Crystal record: Sr2MnN2O8 (C2/m)

Sr2MnN2O8 was built from Sr2CuP2O8 (C2/m) by replacing P by N, then replacing Cu by Mn.

How was it computed?
We optimised the atoms and lattice with plane-wave HSE06 in VASP, keeping the symmetry. For comparison we relaxed it with r2SCAN (VASP) and the machine-learned potential MACE-MPA-0.

Computing times, on virtual CPUs of a shared Intel Xeon server
Method | k-points | One run
HSE06 (VASP) | 3×3×2 | not given
r2SCAN (VASP) | 6×6×4 | not given
MACE-MPA-0 | n/a | under 1 s on 1 CPU
PBEsol+DMFT (w2dynamics) | 8×8×6 | 11 min on 8 CPUs
One run is the wall time to compute the 13-atom cell from scratch, at fixed geometry with those k-points, plus any analysis of its bands, orbitals and charges, which differs between methods. Semilocal runs correct the energies, forces and stresses of HSE06 (VASP) for a coarse k-mesh, and a single run's time leaves them out. DMFT's k-points and times are for primitive cells, which can have fewer atoms, and one run covers its bands and all the iterations of its loop.

The formation energy's elemental references include antiferromagnetic fcc Mn. The HSE06 k-mesh is coarse, which can put its gap about 0.1 eV off. The spins were started parallel, and another order may lie lower.

Where are the atoms?
data_Sr2MnN2O8
_symmetry_space_group_name_H-M 'C2/m'
_symmetry_Int_Tables_number 12
_cell_length_a 11.541
_cell_length_b 4.937
_cell_length_c 6.285
_cell_angle_alpha 90
_cell_angle_beta 102.85
_cell_angle_gamma 90
loop_
_atom_site_label
_atom_site_fract_x
_atom_site_fract_y
_atom_site_fract_z
O1 0.2459 0 0.6515
O2 0.5575 0 0.3205
O3 0.1381 0.2736 0.0773
N1 0.6442 0 0.2091
Mn1 0 0 0
Sr1 0.323 0 0.2841

What does the calculation predict?
Property | HSE06 | r2SCAN | MACE-MPA-0
Band gap (eV) | 3.38 | 1.42 | n/a
Formation energy (eV/atom) | −1.348 | −1.411 | n/a
Spin moment per atom (μB) | 0.38 | 0.38 | n/a
Volume per atom (Å³) | 13.43 | 13.39 | 14.33

In HSE06 the conduction edge is mainly Mn d. optPBE-vdW typically makes a semiconductor's gap 1.0 eV too narrow. OptPBE-vdW in the program VASP disagrees on the band gap, giving 0.27 eV. PBEsol in the program Quantum ESPRESSO disagrees on the band gap, giving 0.37 eV. Dynamical mean-field theory (PBEsol+DMFT in w2dynamics; U = 6.8 eV and J = 0.76 eV on Mn d; a static U of 6 eV on N p and 8 eV on O p) describes the paramagnet at 600 K. Such results depend on U and J, and a gap is typically 0.6 eV off. The paramagnet is an insulator, whose states are 53% Mn d just below the gap and 56% just above. It has a gap of about 4.7 eV and unscreened d moments of up to 4.8 μB.

What is known of its stability?
At 0 K, MACE-MPA-0 finds no imaginary vibration at the zone centre.